Relaxed structures: K3GeSe3

Biaxial strain was applied to K3GeSe3 in the (010) plane. Positive strain is tensile. The atoms and the rest of the lattice relaxed, so that the only stress is the imposed one.

K3GeSe3 (C2/m), relaxed in LDA (CP2K):
{"group": "C2/m", "cell": {"a": 8.829, "b": 12.534, "c": 8.195, "beta": 116.38}, "sites": [["Ge", "4i", 0.1174, 0.5, 0.1524], ["K", "4e", 0.25, 0.25, 0], ["K", "4h", 0, 0.1603, 0.5], ["K", "4i", 0.2088, 0.5, 0.6793], ["Se", "4i", 0.1255, 0, 0.8701], ["Se", "8j", 0.1, 0.3466, 0.3065]]}

K3GeSe3 (C2/m), -1.2% biaxial strain in the (010) plane, relaxed in r2SCAN (our DFT code):
{"group": "C2/m", "cell": {"a": 8.976, "b": 13.021, "c": 8.372, "beta": 116.72}, "sites": [["Ge", "4i", 0.1166, 0.5, 0.1526], ["K", "4e", 0.25, 0.25, 0], ["K", "4h", 0, 0.1633, 0.5], ["K", "4i", 0.2115, 0.5, 0.6818], ["Se", "4i", 0.1274, 0, 0.8649], ["Se", "8j", 0.0973, 0.351, 0.3032]]}

K3GeSe3 (C2/m), -1.2% biaxial strain in the (010) plane, relaxed in PBEsol (our DFT code):
{"group": "C2/m", "cell": {"a": 8.89, "b": 12.918, "c": 8.271, "beta": 116.49}, "sites": [["Ge", "4i", 0.1178, 0.5, 0.1533], ["K", "4e", 0.25, 0.25, 0], ["K", "4h", 0, 0.1612, 0.5], ["K", "4i", 0.2093, 0.5, 0.6804], ["Se", "4i", 0.125, 0, 0.8681], ["Se", "8j", 0.0986, 0.3496, 0.3058]]}

K3GeSe3 (C2/m), -1.2% biaxial strain in the (010) plane, relaxed in LDA (CP2K):
{"group": "C2/m", "cell": {"a": 8.724, "b": 12.646, "c": 8.097, "beta": 116.38}, "sites": [["Ge", "4i", 0.1181, 0.5, 0.1536], ["K", "4e", 0.25, 0.25, 0], ["K", "4h", 0, 0.1603, 0.5], ["K", "4i", 0.2086, 0.5, 0.679], ["Se", "4i", 0.1225, 0, 0.8692], ["Se", "8j", 0.0991, 0.3476, 0.3076]]}

K3GeSe3 (C2/m), -2.4% biaxial strain in the (010) plane, relaxed in r2SCAN (our DFT code):
{"group": "C2/m", "cell": {"a": 8.867, "b": 13.142, "c": 8.27, "beta": 116.72}, "sites": [["Ge", "4i", 0.1173, 0.5, 0.1539], ["K", "4e", 0.25, 0.25, 0], ["K", "4h", 0, 0.1635, 0.5], ["K", "4i", 0.2112, 0.5, 0.6814], ["Se", "4i", 0.1243, 0, 0.8637], ["Se", "8j", 0.0965, 0.3519, 0.3043]]}

K3GeSe3 (C2/m), -2.4% biaxial strain in the (010) plane, relaxed in PBEsol (our DFT code):
{"group": "C2/m", "cell": {"a": 8.782, "b": 13.038, "c": 8.171, "beta": 116.49}, "sites": [["Ge", "4i", 0.1186, 0.5, 0.1546], ["K", "4e", 0.25, 0.25, 0], ["K", "4h", 0, 0.1613, 0.5], ["K", "4i", 0.2091, 0.5, 0.6801], ["Se", "4i", 0.1218, 0, 0.8671], ["Se", "8j", 0.0976, 0.3505, 0.3068]]}

K3GeSe3 (C2/m), -2.4% biaxial strain in the (010) plane, relaxed in LDA (CP2K):
{"group": "C2/m", "cell": {"a": 8.618, "b": 12.767, "c": 7.999, "beta": 116.38}, "sites": [["Ge", "4i", 0.1188, 0.5, 0.1549], ["K", "4e", 0.25, 0.25, 0], ["K", "4h", 0, 0.1604, 0.5], ["K", "4i", 0.2082, 0.5, 0.6787], ["Se", "4i", 0.1194, 0, 0.868], ["Se", "8j", 0.098, 0.3485, 0.3086]]}

K3GeSe3 (C2/m), -3.6% biaxial strain in the (010) plane, relaxed in r2SCAN (our DFT code):
{"group": "C2/m", "cell": {"a": 8.758, "b": 13.269, "c": 8.168, "beta": 116.72}, "sites": [["Ge", "4i", 0.118, 0.5, 0.1552], ["K", "4e", 0.25, 0.25, 0], ["K", "4h", 0, 0.1636, 0.5], ["K", "4i", 0.2107, 0.5, 0.681], ["Se", "4i", 0.1212, 0, 0.8623], ["Se", "8j", 0.0955, 0.3528, 0.3052]]}

K3GeSe3 (C2/m), -3.6% biaxial strain in the (010) plane, relaxed in PBEsol (our DFT code):
{"group": "C2/m", "cell": {"a": 8.674, "b": 13.165, "c": 8.07, "beta": 116.49}, "sites": [["Ge", "4i", 0.1193, 0.5, 0.156], ["K", "4e", 0.25, 0.25, 0], ["K", "4h", 0, 0.1614, 0.5], ["K", "4i", 0.2086, 0.5, 0.6796], ["Se", "4i", 0.1187, 0, 0.8659], ["Se", "8j", 0.0965, 0.3513, 0.3077]]}

K3GeSe3 (C2/m), -3.6% biaxial strain in the (010) plane, relaxed in LDA (CP2K):
{"group": "C2/m", "cell": {"a": 8.512, "b": 12.896, "c": 7.9, "beta": 116.38}, "sites": [["Ge", "4i", 0.1194, 0.5, 0.1563], ["K", "4e", 0.25, 0.25, 0], ["K", "4h", 0, 0.1607, 0.5], ["K", "4i", 0.2076, 0.5, 0.6783], ["Se", "4i", 0.1164, 0, 0.8666], ["Se", "8j", 0.0969, 0.3495, 0.3096]]}

K3GeSe3 (C2/m), -3.6% biaxial strain in the (010) plane, other dimensions held, relaxed in r2SCAN (our DFT code):
{"group": "C2/m", "cell": {"a": 8.758, "b": 12.909, "c": 8.168, "beta": 116.72}, "sites": [["Ge", "4i", 0.1182, 0.5, 0.1547], ["K", "4e", 0.25, 0.25, 0], ["K", "4h", 0, 0.1617, 0.5], ["K", "4i", 0.2104, 0.5, 0.6804], ["Se", "4i", 0.1217, 0, 0.8649], ["Se", "8j", 0.0971, 0.3496, 0.3059]]}

K3GeSe3 (C2/m), -3.6% biaxial strain in the (010) plane, other dimensions held, relaxed in PBEsol (our DFT code):
{"group": "C2/m", "cell": {"a": 8.674, "b": 12.804, "c": 8.07, "beta": 116.49}, "sites": [["Ge", "4i", 0.1194, 0.5, 0.1554], ["K", "4e", 0.25, 0.25, 0], ["K", "4h", 0, 0.1593, 0.5], ["K", "4i", 0.2083, 0.5, 0.679], ["Se", "4i", 0.1192, 0, 0.8684], ["Se", "8j", 0.0983, 0.348, 0.3085]]}

K3GeSe3 (C2/m), -3.6% biaxial strain in the (010) plane, other dimensions held, relaxed in LDA (CP2K):
{"group": "C2/m", "cell": {"a": 8.512, "b": 12.534, "c": 7.9, "beta": 116.38}, "sites": [["Ge", "4i", 0.1196, 0.5, 0.1557], ["K", "4e", 0.25, 0.25, 0], ["K", "4h", 0, 0.1581, 0.5], ["K", "4i", 0.207, 0.5, 0.6776], ["Se", "4i", 0.1169, 0, 0.8693], ["Se", "8j", 0.0987, 0.346, 0.3101]]}
